Relaxed structures: Au4Al3

In Au4Al3, every Al atom was replaced by Zn, Ga, In or Sn. Each began in the structure of Au4Al3, and the atoms and the lattice relaxed within its symmetry.

Au4Al3 (I4/mmm), relaxed in BEEF-vdW (VASP):
{"group": "I4/mmm", "cell": {"a": 3.527, "c": 19.456}, "sites": [["Al", "2a", 0, 0, 0], ["Al", "4e", 0, 0, 0.2921], ["Au", "4e", 0, 0, 0.1576], ["Au", "4e", 0, 0, 0.4292]]}

Au4Zn3 (I4/mmm), unstable to distortion according to a learned potential, relaxed in PBEsol (our DFT code):
{"group": "I4/mmm", "cell": {"a": 3.335, "c": 19.899}, "sites": [["Au", "4e", 0, 0, 0.1534], ["Au", "4e", 0, 0, 0.4304], ["Zn", "2a", 0, 0, 0], ["Zn", "4e", 0, 0, 0.2871]]}

Au4Zn3 (I4/mmm), unstable to distortion according to a learned potential, relaxed in HSE06 (our DFT code):
{"group": "I4/mmm", "cell": {"a": 3.353, "c": 20.401}, "sites": [["Au", "4e", 0, 0, 0.1534], ["Au", "4e", 0, 0, 0.4307], ["Zn", "2a", 0, 0, 0], ["Zn", "4e", 0, 0, 0.2872]]}

Au4Ga3 (I4/mmm), unstable to distortion according to a learned potential, relaxed in PBEsol (our DFT code):
{"group": "I4/mmm", "cell": {"a": 3.555, "c": 18.698}, "sites": [["Au", "4e", 0, 0, 0.1529], ["Au", "4e", 0, 0, 0.4278], ["Ga", "2a", 0, 0, 0], ["Ga", "4e", 0, 0, 0.2914]]}

Au4Ga3 (I4/mmm), unstable to distortion according to a learned potential, relaxed in HSE06 (our DFT code):
{"group": "I4/mmm", "cell": {"a": 3.591, "c": 18.837}, "sites": [["Au", "4e", 0, 0, 0.1532], ["Au", "4e", 0, 0, 0.4277], ["Ga", "2a", 0, 0, 0], ["Ga", "4e", 0, 0, 0.2916]]}

Au4In3 (I4/mmm), unstable to distortion according to a learned potential, relaxed in PBEsol (our DFT code):
{"group": "I4/mmm", "cell": {"a": 3.734, "c": 19.638}, "sites": [["Au", "4e", 0, 0, 0.1462], ["Au", "4e", 0, 0, 0.4304], ["In", "2a", 0, 0, 0], ["In", "4e", 0, 0, 0.2933]]}

Au4In3 (I4/mmm), unstable to distortion according to a learned potential, relaxed in HSE06 (our DFT code):
{"group": "I4/mmm", "cell": {"a": 3.765, "c": 19.883}, "sites": [["Au", "4e", 0, 0, 0.1464], ["Au", "4e", 0, 0, 0.4305], ["In", "2a", 0, 0, 0], ["In", "4e", 0, 0, 0.2938]]}

Au4Sn3 (I4/mmm), unstable to distortion according to a learned potential, relaxed in PBEsol (our DFT code):
{"group": "I4/mmm", "cell": {"a": 3.547, "c": 23.413}, "sites": [["Au", "4e", 0, 0, 0.1293], ["Au", "4e", 0, 0, 0.4342], ["Sn", "2a", 0, 0, 0], ["Sn", "4e", 0, 0, 0.3079]]}

Au4Sn3 (I4/mmm), unstable to distortion according to a learned potential, relaxed in BEEF-vdW (VASP):
{"group": "I4/mmm", "cell": {"a": 3.679, "c": 24.278}, "sites": [["Au", "4e", 0, 0, 0.1296], ["Au", "4e", 0, 0, 0.4354], ["Sn", "2a", 0, 0, 0], ["Sn", "4e", 0, 0, 0.3114]]}

Au4Sn3 (I4/mmm), unstable to distortion according to a learned potential, relaxed in r2SCAN+SOC (our DFT code):
{"group": "I4/mmm", "cell": {"a": 3.619, "c": 23.697}, "sites": [["Au", "4e", 0, 0, 0.1263], ["Au", "4e", 0, 0, 0.4374], ["Sn", "2a", 0, 0, 0], ["Sn", "4e", 0, 0, 0.3154]]}

Au4Sn3 (I4/mmm), unstable to distortion according to a learned potential, relaxed in HSE06 (our DFT code):
{"group": "I4/mmm", "cell": {"a": 3.554, "c": 24.153}, "sites": [["Au", "4e", 0, 0, 0.1275], ["Au", "4e", 0, 0, 0.4352], ["Sn", "2a", 0, 0, 0], ["Sn", "4e", 0, 0, 0.31]]}

Au4Ga3 (I4/mmm), held on the lattice of Au4Al3, relaxed in r2SCAN (our DFT code):
{"group": "I4/mmm", "cell": {"a": 3.475, "c": 19.1}, "sites": [["Au", "4e", 0, 0, 0.1547], ["Au", "4e", 0, 0, 0.4285], ["Ga", "2a", 0, 0, 0], ["Ga", "4e", 0, 0, 0.2915]]}

Au4Ga3 (I4/mmm), held on the lattice of Au4Al3, relaxed in PBEsol (our DFT code):
{"group": "I4/mmm", "cell": {"a": 3.455, "c": 19.038}, "sites": [["Au", "4e", 0, 0, 0.1532], ["Au", "4e", 0, 0, 0.4283], ["Ga", "2a", 0, 0, 0], ["Ga", "4e", 0, 0, 0.291]]}

Au4Ga3 (I4/mmm), held on the lattice of Au4Al3, relaxed in HSE06 (our DFT code):
{"group": "I4/mmm", "cell": {"a": 3.458, "c": 19.23}, "sites": [["Au", "4e", 0, 0, 0.1535], ["Au", "4e", 0, 0, 0.4283], ["Ga", "2a", 0, 0, 0], ["Ga", "4e", 0, 0, 0.291]]}
